Crystal record: Cs2Hg3Pb2S8 (P-1)

This crystal was derived from Cs2Hg3Sn2S8 (P-1) by replacing Sn by Pb.

Method
The geometry is from HSE06 (our DFT code, 420 eV cutoff) under symmetry constraints. Values from r2SCAN (our DFT code) and the machine-learned potential MACE-MPA-0 follow a separate relaxation.

Computing times, on virtual CPUs of a shared Intel Xeon server
Method | k-points | One run
HSE06 (our DFT code) | 2×2×2 | 3.3 min on 2 CPUs
r2SCAN (our DFT code) | 4×4×3 | 5.4 min on 2 CPUs
r2SCAN+rVV10 (our DFT code) | 4×4×3 | 3.8 min on 2 CPUs
mTASK (VASP) | 4×4×3 | not given
HSE12s (our DFT code) | 3×3×2 | 3.9 min on 4 CPUs
MACE-MPA-0 | n/a | 1.4 s on 1 CPU
One run is the wall time to compute the 15-atom cell from scratch, at fixed geometry with those k-points, plus any analysis of its bands, orbitals and charges, which differs between methods. Semilocal runs correct the energies, forces and stresses of HSE06 (our DFT code) and HSE12s (our DFT code) for a coarse k-mesh, and a single run's time leaves them out.

Spin-orbit coupling is left out of the properties listed below, though the crystal holds Hg and Pb. The formation energy's elemental references include the S8 molecule. The HSE06 k-mesh is coarse, which can put its gap about 0.1 eV off.

Properties
Property | HSE06 | r2SCAN | MACE-MPA-0
Band gap (eV) | 2.00 | 1.26 | n/a
Formation energy (eV/atom) | −0.460 | −0.527 | −0.364
Volume per atom (Å³) | 32.37 | 30.95 | 32.36
Bulk modulus (GPa) | n/a | n/a | 14
Harmonic-mean electron mass (m_e) | n/a | 0.549 | n/a
Harmonic-mean hole mass (m_e) | n/a | 1.19 | n/a

In HSE06 the gap is indirect. All-electron LDA (VWN) in the program FLEUR disagrees on the harmonic-mean electron mass, giving 0.400 m_e.

Stability
At 0 K, HSE06 finds no imaginary vibration at the zone centre, though PBEsol in our DFT code finds a vibration that is very soft or unstable.

Structure
{"space_group": "P-1 (No. 2)", "abc_angstrom": [6.971, 8.219, 9.594], "angles": [108.89, 92.61, 108.77], "sites": [["S", "2i", 0.9868, 0.2845, 0.0051], ["S", "2i", 0.1554, 0.6507, 0.3959], ["S", "2i", 0.2251, 0.1471, 0.3808], ["S", "2i", 0.4069, 0.1417, 0.8334], ["Pb", "2i", 0.2517, 0.8454, 0.2412], ["Cs", "2i", 0.609, 0.459, 0.2474], ["Hg", "1a", 0, 0, 0], ["Hg", "2i", 0.8421, 0.0884, 0.3824]]}